Relaxed structures: In6WO12

Biaxial strain was applied to In6WO12 in the (11-20) plane. Positive strain is tensile. The atoms and the rest of the lattice relaxed, so that the only stress is the imposed one.

In6WO12 (R-3), relaxed in HSE06 (VASP):
{"group": "R-3", "cell": {"a": 9.517, "c": 8.95}, "sites": [["In", "18f", 0.0323, 0.2484, 0.644], ["O", "18f", 0.0146, 0.1752, 0.8813], ["O", "18f", 0.0186, 0.2187, 0.3946], ["W", "3a", 0, 0, 0]]}

In6WO12 (R-3), -1.5% biaxial strain in the (11-20) plane, relaxed in HSE06 (VASP):
{"group": "P-1", "cell": {"a": 6.158, "b": 6.269, "c": 6.273, "alpha": 100.86, "beta": 98.88, "gamma": 99.04}, "sites": [["In", "2i", 0.1412, 0.6055, 0.3268], ["In", "2i", 0.3204, 0.1377, 0.6059], ["In", "2i", 0.3958, 0.6758, 0.8581], ["O", "2i", 0.0414, 0.7057, 0.8913], ["O", "2i", 0.098, 0.9558, 0.2934], ["O", "2i", 0.1776, 0.4124, 0.5904], ["O", "2i", 0.2974, 0.1028, 0.9636], ["O", "2i", 0.4062, 0.8252, 0.5884], ["O", "2i", 0.4133, 0.5971, 0.1729], ["W", "1a", 0, 0, 0]]}

In6WO12 (R-3), -1.5% biaxial strain in the (11-20) plane, relaxed in PBEsol (VASP):
{"group": "P-1", "cell": {"a": 6.166, "b": 6.278, "c": 6.283, "alpha": 100.89, "beta": 98.87, "gamma": 99.05}, "sites": [["In", "2i", 0.141, 0.6068, 0.3258], ["In", "2i", 0.3189, 0.1372, 0.6072], ["In", "2i", 0.3947, 0.6766, 0.858], ["O", "2i", 0.0405, 0.7037, 0.8926], ["O", "2i", 0.0961, 0.9559, 0.2953], ["O", "2i", 0.1777, 0.4132, 0.5892], ["O", "2i", 0.2994, 0.1009, 0.9641], ["O", "2i", 0.4073, 0.8252, 0.5876], ["O", "2i", 0.4143, 0.5968, 0.1727], ["W", "1a", 0, 0, 0]]}

In6WO12 (R-3), -1.5% biaxial strain in the (11-20) plane, relaxed in r2SCAN (VASP):
{"group": "P-1", "cell": {"a": 6.172, "b": 6.282, "c": 6.288, "alpha": 100.85, "beta": 98.85, "gamma": 99.02}, "sites": [["In", "2i", 0.141, 0.6061, 0.3258], ["In", "2i", 0.3191, 0.1374, 0.6066], ["In", "2i", 0.3954, 0.6767, 0.8581], ["O", "2i", 0.0406, 0.7039, 0.8934], ["O", "2i", 0.0954, 0.9561, 0.2953], ["O", "2i", 0.1776, 0.4129, 0.5894], ["O", "2i", 0.2992, 0.1002, 0.964], ["O", "2i", 0.4071, 0.8253, 0.5879], ["O", "2i", 0.4138, 0.5968, 0.1726], ["W", "1a", 0, 0, 0]]}

In6WO12 (R-3), -0.75% biaxial strain in the (11-20) plane, relaxed in HSE06 (VASP):
{"group": "P-1", "cell": {"a": 6.205, "b": 6.258, "c": 6.264, "alpha": 99.99, "beta": 99.01, "gamma": 99.07}, "sites": [["In", "2i", 0.1406, 0.6049, 0.3253], ["In", "2i", 0.3222, 0.1388, 0.6051], ["In", "2i", 0.3958, 0.6762, 0.8593], ["O", "2i", 0.0416, 0.7059, 0.8935], ["O", "2i", 0.1014, 0.957, 0.2935], ["O", "2i", 0.1767, 0.4128, 0.5927], ["O", "2i", 0.2956, 0.1035, 0.9607], ["O", "2i", 0.4058, 0.8246, 0.5876], ["O", "2i", 0.4132, 0.5958, 0.1744], ["W", "1a", 0, 0, 0]]}

In6WO12 (R-3), -0.75% biaxial strain in the (11-20) plane, relaxed in PBEsol (VASP):
{"group": "P-1", "cell": {"a": 6.213, "b": 6.267, "c": 6.272, "alpha": 100.0, "beta": 99.01, "gamma": 99.08}, "sites": [["In", "2i", 0.1404, 0.6061, 0.3242], ["In", "2i", 0.3209, 0.1385, 0.6063], ["In", "2i", 0.3946, 0.6772, 0.8593], ["O", "2i", 0.0408, 0.7039, 0.8949], ["O", "2i", 0.0997, 0.9574, 0.2955], ["O", "2i", 0.1768, 0.4138, 0.5918], ["O", "2i", 0.2976, 0.1018, 0.9612], ["O", "2i", 0.4066, 0.8245, 0.5867], ["O", "2i", 0.4142, 0.5953, 0.1743], ["W", "1a", 0, 0, 0]]}

In6WO12 (R-3), -0.75% biaxial strain in the (11-20) plane, relaxed in r2SCAN (VASP):
{"group": "P-1", "cell": {"a": 6.219, "b": 6.272, "c": 6.277, "alpha": 99.97, "beta": 98.99, "gamma": 99.05}, "sites": [["In", "2i", 0.1404, 0.6054, 0.3243], ["In", "2i", 0.3211, 0.1385, 0.6058], ["In", "2i", 0.3953, 0.6772, 0.8594], ["O", "2i", 0.0409, 0.7041, 0.8957], ["O", "2i", 0.0991, 0.9575, 0.2954], ["O", "2i", 0.1767, 0.4133, 0.5919], ["O", "2i", 0.2974, 0.1011, 0.9611], ["O", "2i", 0.4066, 0.8246, 0.5871], ["O", "2i", 0.4137, 0.5952, 0.1742], ["W", "1a", 0, 0, 0]]}

In6WO12 (R-3), +0.75% biaxial strain in the (11-20) plane, relaxed in HSE06 (VASP):
{"group": "P-1", "cell": {"a": 6.24, "b": 6.249, "c": 6.299, "alpha": 99.2, "beta": 99.21, "gamma": 98.27}, "sites": [["In", "2i", 0.1392, 0.3239, 0.6045], ["In", "2i", 0.3219, 0.604, 0.139], ["In", "2i", 0.3964, 0.8592, 0.6751], ["O", "2i", 0.0441, 0.8952, 0.7079], ["O", "2i", 0.1016, 0.2936, 0.9577], ["O", "2i", 0.1773, 0.5935, 0.4131], ["O", "2i", 0.2943, 0.9591, 0.1062], ["O", "2i", 0.4039, 0.5865, 0.8248], ["O", "2i", 0.4138, 0.1761, 0.5947], ["W", "1a", 0, 0, 0]]}

In6WO12 (R-3), +0.75% biaxial strain in the (11-20) plane, relaxed in PBEsol (VASP):
{"group": "P-1", "cell": {"a": 6.247, "b": 6.257, "c": 6.307, "alpha": 99.2, "beta": 99.22, "gamma": 98.26}, "sites": [["In", "2i", 0.1388, 0.3226, 0.6057], ["In", "2i", 0.3206, 0.605, 0.1387], ["In", "2i", 0.3953, 0.8593, 0.6762], ["O", "2i", 0.0433, 0.8966, 0.7059], ["O", "2i", 0.0998, 0.2956, 0.9581], ["O", "2i", 0.1777, 0.5928, 0.4143], ["O", "2i", 0.2964, 0.9601, 0.1047], ["O", "2i", 0.4041, 0.5853, 0.8247], ["O", "2i", 0.4151, 0.1763, 0.5946], ["W", "1a", 0, 0, 0]]}

In6WO12 (R-3), +0.75% biaxial strain in the (11-20) plane, relaxed in r2SCAN (VASP):
{"group": "P-1", "cell": {"a": 6.253, "b": 6.263, "c": 6.313, "alpha": 99.18, "beta": 99.19, "gamma": 98.24}, "sites": [["In", "2i", 0.1389, 0.3227, 0.6051], ["In", "2i", 0.3206, 0.6045, 0.1387], ["In", "2i", 0.396, 0.8593, 0.6761], ["O", "2i", 0.0434, 0.8974, 0.706], ["O", "2i", 0.099, 0.2955, 0.9581], ["O", "2i", 0.1775, 0.5927, 0.4137], ["O", "2i", 0.2962, 0.96, 0.104], ["O", "2i", 0.4043, 0.5859, 0.8249], ["O", "2i", 0.4145, 0.1761, 0.5944], ["W", "1a", 0, 0, 0]]}

In6WO12 (R-3), +1.5% biaxial strain in the (11-20) plane, relaxed in HSE06 (VASP):
{"group": "P-1", "cell": {"a": 6.226, "b": 6.249, "c": 6.346, "alpha": 99.29, "beta": 99.28, "gamma": 97.42}, "sites": [["In", "2i", 0.1389, 0.3244, 0.6048], ["In", "2i", 0.3197, 0.6038, 0.138], ["In", "2i", 0.3971, 0.8583, 0.6742], ["O", "2i", 0.0461, 0.8945, 0.7097], ["O", "2i", 0.0985, 0.2934, 0.9572], ["O", "2i", 0.1787, 0.5925, 0.4131], ["O", "2i", 0.295, 0.9603, 0.1078], ["O", "2i", 0.4027, 0.5861, 0.8254], ["O", "2i", 0.4144, 0.1761, 0.5948], ["W", "1a", 0, 0, 0]]}

In6WO12 (R-3), +1.5% biaxial strain in the (11-20) plane, relaxed in PBEsol (VASP):
{"group": "P-1", "cell": {"a": 6.231, "b": 6.258, "c": 6.354, "alpha": 99.29, "beta": 99.28, "gamma": 97.4}, "sites": [["In", "2i", 0.1384, 0.323, 0.6059], ["In", "2i", 0.3183, 0.6048, 0.1376], ["In", "2i", 0.3962, 0.8582, 0.6751], ["O", "2i", 0.0451, 0.8957, 0.7077], ["O", "2i", 0.0964, 0.2954, 0.9572], ["O", "2i", 0.1794, 0.5917, 0.4143], ["O", "2i", 0.2972, 0.9617, 0.1062], ["O", "2i", 0.4027, 0.5849, 0.8253], ["O", "2i", 0.416, 0.1763, 0.5951], ["W", "1a", 0, 0, 0]]}

In6WO12 (R-3), +1.5% biaxial strain in the (11-20) plane, relaxed in r2SCAN (VASP):
{"group": "P-1", "cell": {"a": 6.238, "b": 6.264, "c": 6.36, "alpha": 99.27, "beta": 99.26, "gamma": 97.39}, "sites": [["In", "2i", 0.1385, 0.3232, 0.6053], ["In", "2i", 0.3185, 0.6042, 0.1376], ["In", "2i", 0.3968, 0.8583, 0.675], ["O", "2i", 0.0453, 0.8966, 0.7078], ["O", "2i", 0.0958, 0.2952, 0.9574], ["O", "2i", 0.1791, 0.5916, 0.4137], ["O", "2i", 0.2969, 0.9614, 0.1056], ["O", "2i", 0.4029, 0.5856, 0.8255], ["O", "2i", 0.4152, 0.1761, 0.5948], ["W", "1a", 0, 0, 0]]}

In6WO12 (R-3), +1.5% biaxial strain in the (11-20) plane, other dimensions held, relaxed in HSE06 (VASP):
{"group": "P-1", "cell": {"a": 6.292, "b": 6.292, "c": 6.346, "alpha": 99.2, "beta": 99.2, "gamma": 98.28}, "sites": [["In", "2i", 0.1406, 0.603, 0.3254], ["In", "2i", 0.3246, 0.1393, 0.6039], ["In", "2i", 0.3967, 0.6773, 0.8609], ["O", "2i", 0.0423, 0.7083, 0.8911], ["O", "2i", 0.1073, 0.9548, 0.2897], ["O", "2i", 0.1762, 0.4131, 0.5953], ["O", "2i", 0.2914, 0.1046, 0.9571], ["O", "2i", 0.4053, 0.8228, 0.5874], ["O", "2i", 0.413, 0.5967, 0.1753], ["W", "1a", 0, 0, 0]]}

In6WO12 (R-3), +1.5% biaxial strain in the (11-20) plane, other dimensions held, relaxed in PBEsol (VASP):
{"group": "P-1", "cell": {"a": 6.3, "b": 6.3, "c": 6.354, "alpha": 99.21, "beta": 99.21, "gamma": 98.28}, "sites": [["In", "2i", 0.1405, 0.6039, 0.3244], ["In", "2i", 0.3234, 0.1389, 0.6048], ["In", "2i", 0.3958, 0.6784, 0.8611], ["O", "2i", 0.0415, 0.7063, 0.8923], ["O", "2i", 0.1062, 0.9554, 0.2916], ["O", "2i", 0.1764, 0.4143, 0.5952], ["O", "2i", 0.2933, 0.1031, 0.9573], ["O", "2i", 0.4058, 0.8224, 0.5862], ["O", "2i", 0.4141, 0.5965, 0.1755], ["W", "1a", 0, 0, 0]]}

In6WO12 (R-3), +1.5% biaxial strain in the (11-20) plane, other dimensions held, relaxed in r2SCAN (VASP):
{"group": "P-1", "cell": {"a": 6.306, "b": 6.306, "c": 6.36, "alpha": 99.18, "beta": 99.18, "gamma": 98.26}, "sites": [["In", "2i", 0.1405, 0.6033, 0.3244], ["In", "2i", 0.3234, 0.1389, 0.6043], ["In", "2i", 0.3963, 0.6784, 0.8611], ["O", "2i", 0.0415, 0.7064, 0.8932], ["O", "2i", 0.1052, 0.9554, 0.2916], ["O", "2i", 0.1762, 0.4137, 0.5949], ["O", "2i", 0.2933, 0.1022, 0.9574], ["O", "2i", 0.4061, 0.8227, 0.5868], ["O", "2i", 0.4135, 0.5963, 0.1752], ["W", "1a", 0, 0, 0]]}
